Relaxed structures: MgHgZn2Te4

In MgHgZn2Te4, every Zn atom was replaced by Be, Mn or Cd. Each began in the structure of MgHgZn2Te4, and the atoms and the lattice relaxed within its symmetry.

MgHgZn2Te4 (R3m), relaxed in HSE06:
{"group": "R3m", "cell": {"a": 4.469, "c": 44.027}, "sites": [["Hg", "3a", 0, 0, 0.3722], ["Mg", "3a", 0, 0, 0.1272], ["Te", "3a", 0, 0, 0.0637], ["Te", "3a", 0, 0, 0.3083], ["Te", "3a", 0, 0, 0.5624], ["Te", "3a", 0, 0, 0.8164], ["Zn", "3a", 0, 0, 0.623], ["Zn", "3a", 0, 0, 0.8769]]}

MgHgZn2Te4 (R3m), relaxed in PBEsol:
{"group": "R3m", "cell": {"a": 4.421, "c": 43.712}, "sites": [["Hg", "3a", 0, 0, 0.3715], ["Mg", "3a", 0, 0, 0.1272], ["Te", "3a", 0, 0, 0.0635], ["Te", "3a", 0, 0, 0.3078], ["Te", "3a", 0, 0, 0.5626], ["Te", "3a", 0, 0, 0.8172], ["Zn", "3a", 0, 0, 0.6228], ["Zn", "3a", 0, 0, 0.8774]]}

MgHgBe2Te4 (R3m), relaxed in PBEsol:
{"group": "R3m", "cell": {"a": 4.227, "c": 42.835}, "sites": [["Be", "3a", 0, 0, 0.62], ["Be", "3a", 0, 0, 0.8796], ["Hg", "3a", 0, 0, 0.3673], ["Mg", "3a", 0, 0, 0.1289], ["Te", "3a", 0, 0, 0.0644], ["Te", "3a", 0, 0, 0.3031], ["Te", "3a", 0, 0, 0.5634], ["Te", "3a", 0, 0, 0.8233]]}

MgHgBe2Te4 (R3m), relaxed in r2SCAN:
{"group": "R3m", "cell": {"a": 4.269, "c": 43.092}, "sites": [["Be", "3a", 0, 0, 0.6199], ["Be", "3a", 0, 0, 0.8791], ["Hg", "3a", 0, 0, 0.3678], ["Mg", "3a", 0, 0, 0.1291], ["Te", "3a", 0, 0, 0.0649], ["Te", "3a", 0, 0, 0.3034], ["Te", "3a", 0, 0, 0.5632], ["Te", "3a", 0, 0, 0.8227]]}

MgHgMn2Te4 (R3m), spin-polarized, not the ground state, relaxed in PBEsol:
{"group": "R3m", "cell": {"a": 4.52, "c": 43.692}, "sites": [["Hg", "3a", 0, 0, 0.3731], ["Mg", "3a", 0, 0, 0.1267], ["Mn", "3a", 0, 0, 0.6243], ["Mn", "3a", 0, 0, 0.8768], ["Te", "3a", 0, 0, 0.0629], ["Te", "3a", 0, 0, 0.3088], ["Te", "3a", 0, 0, 0.5622], ["Te", "3a", 0, 0, 0.8152]]}

MgHgMn2Te4 (R3m), spin-polarized, not the ground state, relaxed in r2SCAN:
{"group": "R3m", "cell": {"a": 4.569, "c": 44.387}, "sites": [["Hg", "3a", 0, 0, 0.3738], ["Mg", "3a", 0, 0, 0.1265], ["Mn", "3a", 0, 0, 0.6244], ["Mn", "3a", 0, 0, 0.8759], ["Te", "3a", 0, 0, 0.0634], ["Te", "3a", 0, 0, 0.3098], ["Te", "3a", 0, 0, 0.5622], ["Te", "3a", 0, 0, 0.814]]}

MgHgCd2Te4 (R3m), relaxed in HSE06:
{"group": "R3m", "cell": {"a": 4.629, "c": 45.196}, "sites": [["Cd", "3a", 0, 0, 0.6251], ["Cd", "3a", 0, 0, 0.8743], ["Hg", "3a", 0, 0, 0.3755], ["Mg", "3a", 0, 0, 0.1254], ["Te", "3a", 0, 0, 0.0634], ["Te", "3a", 0, 0, 0.3127], ["Te", "3a", 0, 0, 0.5622], ["Te", "3a", 0, 0, 0.8113]]}

MgHgCd2Te4 (R3m), relaxed in PBEsol:
{"group": "R3m", "cell": {"a": 4.59, "c": 44.775}, "sites": [["Cd", "3a", 0, 0, 0.6251], ["Cd", "3a", 0, 0, 0.8746], ["Hg", "3a", 0, 0, 0.3753], ["Mg", "3a", 0, 0, 0.1255], ["Te", "3a", 0, 0, 0.0631], ["Te", "3a", 0, 0, 0.3125], ["Te", "3a", 0, 0, 0.5622], ["Te", "3a", 0, 0, 0.8117]]}

MgHgCd2Te4 (R3m), relaxed in r2SCAN:
{"group": "R3m", "cell": {"a": 4.63, "c": 45.182}, "sites": [["Cd", "3a", 0, 0, 0.1257], ["Cd", "3a", 0, 0, 0.3749], ["Hg", "3a", 0, 0, 0.6245], ["Mg", "3a", 0, 0, 0.8744], ["Te", "3a", 0, 0, 0.1887], ["Te", "3a", 0, 0, 0.4379], ["Te", "3a", 0, 0, 0.6874], ["Te", "3a", 0, 0, 0.9365]]}

MgHgCd2Te4 (R3m), held on the lattice of MgHgZn2Te4, relaxed in HSE06:
{"group": "R3m", "cell": {"a": 4.469, "c": 44.026}, "sites": [["Cd", "3a", 0, 0, 0.1262], ["Cd", "3a", 0, 0, 0.3751], ["Hg", "3a", 0, 0, 0.6245], ["Mg", "3a", 0, 0, 0.8744], ["Te", "3a", 0, 0, 0.1889], ["Te", "3a", 0, 0, 0.4378], ["Te", "3a", 0, 0, 0.687], ["Te", "3a", 0, 0, 0.936]]}

MgHgCd2Te4 (R3m), held on the lattice of MgHgZn2Te4, relaxed in PBEsol:
{"group": "R3m", "cell": {"a": 4.421, "c": 43.712}, "sites": [["Cd", "3a", 0, 0, 0.6247], ["Cd", "3a", 0, 0, 0.874], ["Hg", "3a", 0, 0, 0.3752], ["Mg", "3a", 0, 0, 0.1256], ["Te", "3a", 0, 0, 0.064], ["Te", "3a", 0, 0, 0.3128], ["Te", "3a", 0, 0, 0.5623], ["Te", "3a", 0, 0, 0.8115]]}

MgHgCd2Te4 (R3m), held on the lattice of MgHgZn2Te4, relaxed in r2SCAN:
{"group": "R3m", "cell": {"a": 4.455, "c": 44.012}, "sites": [["Cd", "3a", 0, 0, 0.6247], ["Cd", "3a", 0, 0, 0.8737], ["Hg", "3a", 0, 0, 0.3753], ["Mg", "3a", 0, 0, 0.1257], ["Te", "3a", 0, 0, 0.0642], ["Te", "3a", 0, 0, 0.3129], ["Te", "3a", 0, 0, 0.5623], ["Te", "3a", 0, 0, 0.8112]]}
